Relaxed structures: Ga2SeS

In Ga2SeS, one S atom in 8 was replaced by P or Cl. All runs used one cell of 32 atoms, in which the atoms and the lattice relaxed.

Ga2SeS (P-6m2), relaxed in r2SCAN+D3(BJ) (VASP):
{"group": "P-6m2", "cell": {"a": 3.666, "c": 15.839}, "sites": [["Ga", "2g", 0, 0, 0.0766], ["Ga", "2i", "2/3", "1/3", 0.4231], ["S", "2g", 0, 0, 0.3583], ["Se", "2i", "2/3", "1/3", 0.152]]}

Ga2SeS (P-6m2), relaxed in rev-vdW-DF2 (VASP):
{"group": "P-6m2", "cell": {"a": 3.695, "c": 15.872}, "sites": [["Ga", "2g", 0, 0, 0.077], ["Ga", "2h", "1/3", "2/3", 0.4227], ["S", "2g", 0, 0, 0.3567], ["Se", "2h", "1/3", "2/3", 0.1539]]}

P substituting for S in Ga2SeS (P-6m2), 1 in 8, spin-polarized, relaxed in r2SCAN+D3(BJ) (VASP):
{"group": "P3m1", "cell": {"a": 7.374, "c": 15.523}, "sites": [["Ga", "1a", 0, 0, 0.0787], ["Ga", "1a", 0, 0, 0.9225], ["Ga", "1c", "2/3", "1/3", 0.4214], ["Ga", "1c", "2/3", "1/3", 0.5782], ["Ga", "3d", 0.0004, 0.5002, 0.0791], ["Ga", "3d", 0.0005, 0.5002, 0.9226], ["Ga", "3d", 0.1612, 0.3224, 0.4185], ["Ga", "3d", 0.1665, 0.333, 0.5766], ["P", "1a", 0, 0, 0.3509], ["S", "1a", 0, 0, 0.6433], ["S", "3d", 0.0004, 0.5002, 0.6431], ["S", "3d", 0.0012, 0.5006, 0.3596], ["Se", "1c", "2/3", "1/3", 0.1547], ["Se", "1c", "2/3", "1/3", 0.8469], ["Se", "3d", 0.1663, 0.3327, 0.155], ["Se", "3d", 0.1667, 0.3333, 0.8465]]}

P substituting for S in Ga2SeS (P-6m2), 1 in 8, spin-polarized, relaxed in rev-vdW-DF2 (VASP):
{"group": "P3m1", "cell": {"a": 7.434, "c": 15.567}, "sites": [["Ga", "1a", 0, 0, 0.0793], ["Ga", "1a", 0, 0, 0.9222], ["Ga", "1c", "2/3", "1/3", 0.4209], ["Ga", "1c", "2/3", "1/3", 0.5787], ["Ga", "3d", 0.0004, 0.5002, 0.0799], ["Ga", "3d", 0.0005, 0.5003, 0.9224], ["Ga", "3d", 0.1603, 0.3205, 0.4178], ["Ga", "3d", 0.1665, 0.3331, 0.5766], ["P", "1a", 0, 0, 0.3474], ["S", "1a", 0, 0, 0.6447], ["S", "3d", 0.0004, 0.5002, 0.6447], ["S", "3d", 0.0013, 0.5006, 0.3581], ["Se", "1c", "2/3", "1/3", 0.1569], ["Se", "1c", "2/3", "1/3", 0.8454], ["Se", "3d", 0.1663, 0.3326, 0.1571], ["Se", "3d", 0.1667, 0.3334, 0.8449]]}

Cl substituting for S in Ga2SeS (P-6m2), 1 in 8, spin-polarized, relaxed in r2SCAN+D3(BJ) (VASP):
{"group": "P3m1", "cell": {"a": 7.353, "c": 15.824}, "sites": [["Cl", "1a", 0, 0, 0.3672], ["Ga", "1a", 0, 0, 0.0762], ["Ga", "1a", 0, 0, 0.9229], ["Ga", "1c", "2/3", "1/3", 0.421], ["Ga", "1c", "2/3", "1/3", 0.5758], ["Ga", "3d", 0.0004, 0.5002, 0.9232], ["Ga", "3d", 0.0006, 0.5003, 0.0764], ["Ga", "3d", 0.1684, 0.3368, 0.5781], ["Ga", "3d", 0.1932, 0.3863, 0.4275], ["S", "1a", 0, 0, 0.6398], ["S", "3d", 0.5012, 0.0023, 0.6422], ["S", "3d", 0.5026, 0.0052, 0.3523], ["Se", "1c", "2/3", "1/3", 0.1512], ["Se", "1c", "2/3", "1/3", 0.8482], ["Se", "3d", 0.1664, 0.3328, 0.1518], ["Se", "3d", 0.1667, 0.3333, 0.8477]]}

Cl substituting for S in Ga2SeS (P-6m2), 1 in 8, spin-polarized, relaxed in rev-vdW-DF2 (VASP):
{"group": "P3m1", "cell": {"a": 7.439, "c": 15.829}, "sites": [["Cl", "1a", 0, 0, 0.3621], ["Ga", "1a", 0, 0, 0.0762], ["Ga", "1a", 0, 0, 0.9217], ["Ga", "1c", "2/3", "1/3", 0.4209], ["Ga", "1c", "2/3", "1/3", 0.577], ["Ga", "3d", 0.0003, 0.5001, 0.9221], ["Ga", "3d", 0.0005, 0.5003, 0.0767], ["Ga", "3d", 0.1696, 0.3391, 0.5797], ["Ga", "3d", 0.1861, 0.3721, 0.4265], ["S", "1a", 0, 0, 0.6402], ["S", "3d", 0.5006, 0.0013, 0.353], ["S", "3d", 0.5016, 0.0032, 0.6444], ["Se", "1c", "2/3", "1/3", 0.1529], ["Se", "1c", "2/3", "1/3", 0.8458], ["Se", "3d", 0.1663, 0.3327, 0.1532], ["Se", "3d", 0.1667, 0.3335, 0.8454]]}
